Relaxed structures: TiSiO4

In TiSiO4, every Ti atom was replaced by Ge, Zr, Sn or Hf. Each began in the structure of TiSiO4, and the atoms and the lattice relaxed within its symmetry.

GeSiO4 (Cmmm), held on the lattice of TiSiO4, relaxed in PBE (VASP):
{"group": "Cmmm", "cell": {"a": 6.296, "b": 6.36, "c": 2.805}, "sites": [["Ge", "2c", 0, 0.5, 0.5], ["O", "4g", 0.1999, 0.5, 0], ["O", "4j", 0, 0.1814, 0.5], ["Si", "2a", 0, 0, 0]]}
